Computed properties of Au5In (P-6m2)

This crystal was derived from Ag5In (P-6m2; itself made from Ag by substitution) by replacing Ag by Au.

Method
We optimised the atoms and lattice with plane-wave r2SCAN, keeping the symmetry. For comparison we relaxed it with PBEsol.

Computing times, on virtual CPUs of a shared Intel Xeon server
Method | k-points | One run
r2SCAN | 16×16×3 | 2.9 min on 1 CPU
PBEsol | 16×16×3 | 5 min on 1 CPU
r2SCAN+SOC | 16×16×3 | 2.8 min on 2 CPUs
HSE06 | 13×13×3 | 98 s on 8 CPUs
One run is the wall time to compute the 6-atom cell from scratch, at fixed geometry with those k-points, plus any analysis of its bands, orbitals and charges, which differs between methods.

The plasma energy is the unscreened one, from the bands' slopes on the Fermi surface, which was sampled on a fine grid of its own, and not on the k-mesh. It is not the plasmon's energy, which is shifted by transitions between bands. Among metals that have been measured, Drude fits to optical data mostly come within 10% of such values for simple and noble metals. They are up to about 40% lower for transition metals and their compounds, and lower still for strongly correlated ones. The mean over directions is a root mean square. Spin-orbit coupling can matter with Au: in tests on metals with 5d elements, it lowered the plasma energy by 5% typically and 17% at most. The resistivity is only the part that phonons cause in a perfect, ordered crystal, by the Boltzmann equation with harmonic phonons and no thermal expansion. In tests, half of 74 compounds measured 1.1 to 2 times r2SCAN's value, or 1.2 to 2.1 times PBEsol's, in part from their defects. A quarter measured more, carbides often several times as much, and a few about a third less than was computed. Spin-orbit coupling is left out, and can matter with Au: in tests with Ta, W, Re, Ir and Pt, leaving it out put the resistivity 4 to 36% low. The mean over directions is the inverse of the mean conductivity, and is near a polycrystal's value.

Structure
data_Au5In
_symmetry_space_group_name_H-M 'P-6m2'
_symmetry_Int_Tables_number 187
_cell_length_a 2.997
_cell_length_b 2.997
_cell_length_c 14.16
_cell_angle_alpha 90
_cell_angle_beta 90
_cell_angle_gamma 120
loop_
_atom_site_label
_atom_site_fract_x
_atom_site_fract_y
_atom_site_fract_z
Au1 0.6667 0.3333 0.1638
Au2 0 0 0
Au3 0 0 0.3295
In1 0.6667 0.3333 0.5

Stability
At 0 K, r2SCAN finds no imaginary vibration in a supercell of 300 atoms.

Properties
Method | Formation energy (eV/atom) | Volume per atom (Å³) | Resistivity from phonons at 300 K (mean over directions), in μΩ cm | Drude plasma energy (mean over directions), in eV
r2SCAN | 0.014 | 18.36 | 8.8 | 7.74
PBEsol | 0.018 | 17.80 | 6.7 | 7.52

It has no band gap in r2SCAN. It has none in HSE06 either.